Relaxed structures: PbCd2Se3

Films of PbCd2Se3 with (010) faces were cut to different thicknesses. Each has the bulk's composition, and bare surfaces. Indices refer to the conventional cell of the ordered crystal (C2/c). On the cubic axes of the simpler crystal in which Cd and Pb aren't told apart, (010) is of the type {110}. The in-plane lattice was held at the bulk's, and all atoms relaxed.

PbCd2Se3 (C2/c), relaxed in HSE06:
{"group": "C2/c", "cell": {"a": 7.144, "b": 12.476, "c": 7.127, "beta": 108.8}, "sites": [["Cd", "4e", 0, 0.0846, 0.25], ["Cd", "4e", 0, 0.2528, 0.75], ["Pb", "4e", 0, 0.4183, 0.25], ["Se", "4d", 0.25, 0.25, 0.5], ["Se", "8f", 0.228, 0.0926, 0.0026]]}

PbCd2Se3 (C2/c), relaxed in r2SCAN+rVV10:
{"group": "C2/c", "cell": {"a": 7.114, "b": 12.392, "c": 7.091, "beta": 108.93}, "sites": [["Cd", "4e", 0, 0.0844, 0.25], ["Cd", "4e", 0, 0.2541, 0.75], ["Pb", "4e", 0, 0.4193, 0.25], ["Se", "4d", 0.25, 0.25, 0.5], ["Se", "8f", 0.2274, 0.0924, 0.001]]}

The (010) surface of PbCd2Se3 (C2/c), 6.2 Å film, relaxed in HSE06:
12
Lattice="7.1303 0.0121 0 -2.312 6.7595 0 0 0 17.1932" pbc="T T F"
Se -0.401 1.563 6.646
Pb 4.192 3.389 6.593
Se 1.654 5.202 6.646
Cd 1.783 0.003 6.738
Cd 5.348 0.009 8.597
Se 2.987 1.696 8.597
Cd 0.627 3.383 8.597
Se -1.734 5.07 8.597
Se 6.375 1.829 10.548
Cd 4.192 3.389 10.455
Se 2.008 4.949 10.548
Pb 1.783 0.003 10.6

The (010) surface of PbCd2Se3 (C2/c), 6.2 Å film, relaxed in PBEsol:
12
Lattice="7.0654 0.0018 0 -2.3005 6.6808 0 0 0 17.1932" pbc="T T F"
Pb 4.149 3.342 6.581
Se -0.416 1.556 6.667
Se 1.648 5.125 6.667
Cd 1.766 0 6.762
Cd 5.299 0.001 8.597
Se 2.958 1.671 8.597
Cd 0.616 3.341 8.597
Se -1.725 5.011 8.597
Cd 4.149 3.342 10.432
Se 6.331 1.786 10.526
Se 1.967 4.898 10.526
Pb 1.766 0 10.613

The (010) surface of PbCd2Se3 (C2/c), 6.2 Å film, relaxed in r2SCAN:
12
Lattice="7.127 0.0065 0 -2.3162 6.7646 0 0 0 17.1932" pbc="T T F"
Se -0.405 1.566 6.643
Pb 4.187 3.387 6.579
Se 1.653 5.201 6.643
Cd 1.782 0.002 6.744
Cd 5.345 0.005 8.597
Se 2.984 1.694 8.597
Cd 0.624 3.384 8.596
Se -1.737 5.073 8.597
Cd 4.187 3.387 10.449
Se 6.374 1.822 10.55
Se 2 4.952 10.55
Pb 1.782 0.002 10.614

The (010) surface of PbCd2Se3 (C2/c), 12.3 Å film, relaxed in HSE06:
24
Lattice="7.1303 0.0121 0 -2.312 6.7595 0 0 0 23.3492" pbc="T T F"
Se -0.336 1.558 6.517
Pb 4.192 3.389 6.474
Se 1.59 5.207 6.517
Cd 1.783 0.003 7.044
Cd 5.348 0.009 8.15
Cd 0.627 3.383 8.266
Se 3.139 1.841 8.546
Se 5.245 4.937 8.546
Se 6.497 1.819 10.543
Se 1.887 4.959 10.543
Pb 1.783 0.003 10.834
Cd 4.192 3.389 10.869
Pb 5.348 0.009 12.516
Cd 0.627 3.383 12.48
Se 2.931 1.813 12.806
Se -1.678 4.953 12.806
Se -0.427 1.835 14.803
Se 1.68 4.931 14.803
Cd 4.192 3.389 15.083
Cd 1.783 0.003 15.199
Cd 5.348 0.009 16.306
Se 3.229 1.564 16.833
Se 5.155 5.213 16.833
Pb 0.627 3.383 16.875

The (010) surface of PbCd2Se3 (C2/c), 12.3 Å film, relaxed in PBEsol:
24
Lattice="7.0654 0.0018 0 -2.3005 6.6808 0 0 0 23.3492" pbc="T T F"
Pb 4.149 3.342 6.532
Se -0.358 1.534 6.602
Se 1.59 5.148 6.602
Cd 1.766 0 7.097
Cd 5.299 0.001 8.294
Cd 0.616 3.341 8.344
Se 3.097 1.815 8.621
Se 5.2 4.869 8.621
Se 6.439 1.792 10.531
Se 1.858 4.892 10.531
Pb 1.766 0 10.822
Cd 4.149 3.342 10.87
Pb 5.299 0.001 12.527
Cd 0.616 3.341 12.479
Se 2.907 1.791 12.819
Se -1.674 4.891 12.819
Se -0.435 1.814 14.728
Se 1.668 4.868 14.728
Cd 4.149 3.342 15.005
Cd 1.766 0 15.055
Cd 5.299 0.001 16.252
Se 3.175 1.535 16.747
Se 5.123 5.148 16.747
Pb 0.616 3.341 16.817

The (010) surface of PbCd2Se3 (C2/c), 12.3 Å film, relaxed in r2SCAN:
24
Lattice="7.127 0.0065 0 -2.3162 6.7646 0 0 0 23.3492" pbc="T T F"
Se -0.346 1.55 6.541
Pb 4.187 3.387 6.471
Se 1.593 5.217 6.541
Cd 1.782 0.002 7.037
Cd 5.345 0.005 8.218
Cd 0.624 3.384 8.29
Se 3.127 1.844 8.553
Se 5.247 4.93 8.553
Se 6.494 1.814 10.545
Se 1.88 4.961 10.545
Pb 1.782 0.002 10.82
Cd 4.187 3.387 10.843
Pb 5.345 0.005 12.53
Cd 0.624 3.384 12.507
Se 2.93 1.81 12.804
Se -1.683 4.957 12.804
Se -0.436 1.841 14.796
Se 1.683 4.927 14.796
Cd 1.782 0.002 15.132
Cd 4.187 3.387 15.059
Cd 5.345 0.005 16.312
Se 3.218 1.554 16.808
Se 5.157 5.221 16.808
Pb 0.624 3.384 16.878

The (010) surface of PbCd2Se3 (C2/c), 18.5 Å film, relaxed in HSE06:
36
Lattice="7.1303 0.0121 0 -2.312 6.7595 0 0 0 29.5052" pbc="T T F"
Pb 4.192 3.389 6.444
Se -0.314 1.599 6.508
Se 1.567 5.167 6.508
Cd 1.783 0.003 6.941
Cd 5.348 0.009 8.095
Cd 0.627 3.383 8.374
Se 3.177 1.791 8.506
Se 5.207 4.987 8.506
Se -0.599 1.879 10.529
Se 1.852 4.887 10.529
Pb 1.783 0.003 10.707
Cd 4.192 3.389 10.721
Pb 5.348 0.009 12.613
Cd 0.627 3.383 12.6
Se 2.914 1.792 12.782
Se -1.661 4.973 12.782
Cd 1.783 0.003 14.729
Se -0.578 1.69 14.753
Cd 4.192 3.389 14.777
Se 1.831 5.076 14.753
Se 3.06 1.599 16.723
Se 5.323 5.178 16.723
Cd 5.348 0.009 16.905
Pb 0.627 3.383 16.892
Cd 1.783 0.003 18.784
Pb 4.192 3.389 18.798
Se 6.573 1.513 18.976
Se 1.81 5.264 18.976
Se 2.797 1.601 20.999
Se -1.544 5.165 20.999
Cd 5.348 0.009 21.131
Cd 0.627 3.383 21.411
Cd 4.192 3.389 22.564
Se 6.288 1.793 22.997
Se 2.096 4.985 22.997
Pb 1.783 0.003 23.061

The (010) surface of PbCd2Se3 (C2/c), 18.5 Å film, relaxed in PBEsol:
36
Lattice="7.0654 0.0018 0 -2.3005 6.6808 0 0 0 29.5052" pbc="T T F"
Pb 4.149 3.342 6.527
Se -0.356 1.548 6.635
Se 1.588 5.134 6.635
Cd 1.766 0 7.039
Cd 5.299 0.001 8.341
Cd 0.616 3.341 8.426
Se 3.114 1.786 8.611
Se 5.184 4.897 8.611
Se -0.596 1.839 10.556
Se 1.828 4.843 10.556
Pb 1.766 0 10.739
Cd 4.149 3.342 10.778
Pb 5.299 0.001 12.616
Cd 0.616 3.341 12.654
Se 2.892 1.785 12.81
Se -1.659 4.897 12.81
Cd 1.766 0 14.715
Se -0.575 1.67 14.753
Cd 4.149 3.342 14.79
Se 1.807 5.011 14.753
Se 3.024 1.557 16.695
Se 5.274 5.126 16.695
Cd 5.299 0.001 16.851
Pb 0.616 3.341 16.89
Cd 1.766 0 18.727
Pb 4.149 3.342 18.766
Se 6.511 1.503 18.95
Se 1.787 5.18 18.95
Se 2.802 1.556 20.895
Se -1.569 5.126 20.895
Cd 5.299 0.001 21.079
Cd 0.616 3.341 21.165
Cd 4.149 3.342 22.466
Se 6.271 1.794 22.87
Se 2.026 4.889 22.87
Pb 1.766 0 22.978

The (010) surface of PbCd2Se3 (C2/c), 18.5 Å film, relaxed in r2SCAN:
36
Lattice="7.127 0.0065 0 -2.3162 6.7646 0 0 0 29.5052" pbc="T T F"
Pb 4.187 3.387 6.438
Se -0.332 1.577 6.529
Se 1.58 5.191 6.529
Cd 1.782 0.002 6.94
Cd 5.345 0.005 8.19
Cd 0.624 3.384 8.364
Se 3.154 1.804 8.513
Se 5.22 4.971 8.513
Se -0.602 1.868 10.522
Se 1.849 4.9 10.522
Pb 1.782 0.002 10.699
Cd 4.187 3.387 10.711
Pb 5.345 0.005 12.606
Cd 0.624 3.384 12.617
Se 2.912 1.798 12.78
Se -1.665 4.97 12.78
Cd 1.782 0.002 14.727
Se -0.579 1.691 14.753
Cd 4.187 3.387 14.779
Se 1.826 5.077 14.753
Se 3.057 1.591 16.726
Se 5.318 5.184 16.726
Cd 5.345 0.005 16.888
Pb 0.624 3.384 16.899
Cd 1.782 0.002 18.794
Pb 4.187 3.387 18.806
Se 6.571 1.521 18.984
Se 1.804 5.253 18.984
Se 2.814 1.585 20.992
Se -1.567 5.183 20.992
Cd 5.345 0.005 21.141
Cd 0.624 3.384 21.315
Cd 4.187 3.387 22.566
Se 6.301 1.812 22.976
Se 2.073 4.963 22.976
Pb 1.782 0.002 23.067

The (010) surface of PbCd2Se3 (C2/c), 18.5 Å film, relaxed in r2SCAN+rVV10:
36
Lattice="7.091 0.0014 0 -2.3093 6.729 0 0 0 29.5052" pbc="T T F"
Pb 4.164 3.366 6.478
Se -0.348 1.556 6.576
Se 1.584 5.173 6.576
Cd 1.773 0 6.977
Cd 5.318 0.001 8.291
Cd 0.618 3.365 8.39
Se 3.124 1.8 8.562
Se 5.203 4.931 8.562
Se -0.602 1.847 10.536
Se 1.838 4.882 10.536
Pb 1.773 0 10.71
Cd 4.164 3.366 10.74
Pb 5.318 0.001 12.613
Cd 0.618 3.365 12.638
Se 2.898 1.792 12.792
Se -1.661 4.938 12.792
Cd 1.773 0 14.722
Se -0.577 1.682 14.753
Cd 4.164 3.366 14.783
Se 1.813 5.047 14.753
Se 3.039 1.574 16.713
Se 5.288 5.157 16.713
Cd 5.318 0.001 16.867
Pb 0.618 3.365 16.892
Cd 1.773 0 18.765
Pb 4.164 3.366 18.795
Se 6.538 1.518 18.969
Se 1.789 5.213 18.969
Se 2.812 1.566 20.943
Se -1.576 5.164 20.943
Cd 5.318 0.001 21.115
Cd 0.618 3.365 21.214
Cd 4.164 3.366 22.528
Se 6.284 1.81 22.929
Se 2.043 4.922 22.929
Pb 1.773 0 23.027
